Computed properties of IrZnGa (P-62m)

The starting structure is a calculated one from the Alexandria database (agm002360633).

Structure relaxed by r2SCAN in our DFT code. Relaxed separately: PBEsol (our DFT code) and the machine-learned potential PET-OMAD-S.

Computing times, on virtual CPUs of a shared AMD EPYC server
Method | k-points | One run
r2SCAN (our DFT code) | 5×5×11 | 61 s on 1 CPU
r2SCAN (VASP) | 5×5×11 | not given
PBEsol (our DFT code) | 5×5×11 | 35 s on 1 CPU
r2SCAN+SOC (our DFT code) | 5×5×11 | 85 s on 2 CPUs
HSE06 (our DFT code) | 5×5×10 | 1.7 min on 6 CPUs
PET-OMAD-S | n/a | under 1 s on 1 CPU
One run is the wall time to compute the 9-atom cell from scratch, at fixed geometry with those k-points, plus any analysis of its bands, orbitals and charges, which differs between methods.

The density of states is a broadened average over interpolated bands, and can be 20% or more from the value at the Fermi level itself.

Property | r2SCAN | PBEsol | PET-OMAD-S
Formation energy (eV/atom) | −0.329 | −0.292 | −0.307
Volume per atom (Å³) | 14.56 | 14.37 | 14.36
Bulk modulus (GPa) | n/a | 175 | 166
Density of states at E_F (states/eV per atom) | 0.34 | 0.36 | n/a
Shear modulus (GPa) | n/a | 51 | 42
Debye temperature from elasticity (K) | n/a | 277 | 253
Highest phonon at Γ (cm⁻¹) | n/a | 249 | 246

It has no band gap in r2SCAN. It has none in HSE06 either.

At 0 K, PBEsol finds no imaginary vibration at the zone centre.

data_IrZnGa
_symmetry_space_group_name_H-M 'P-62m'
_symmetry_Int_Tables_number 189
_cell_length_a 7.106
_cell_length_b 7.106
_cell_length_c 2.996
_cell_angle_alpha 90
_cell_angle_beta 90
_cell_angle_gamma 120
loop_
_atom_site_label
_atom_site_fract_x
_atom_site_fract_y
_atom_site_fract_z
Zn1 0 0.3851 0
Ga1 0 0.7117 0.5
Ir1 0 0 0
Ir2 0.3333 0.6667 0.5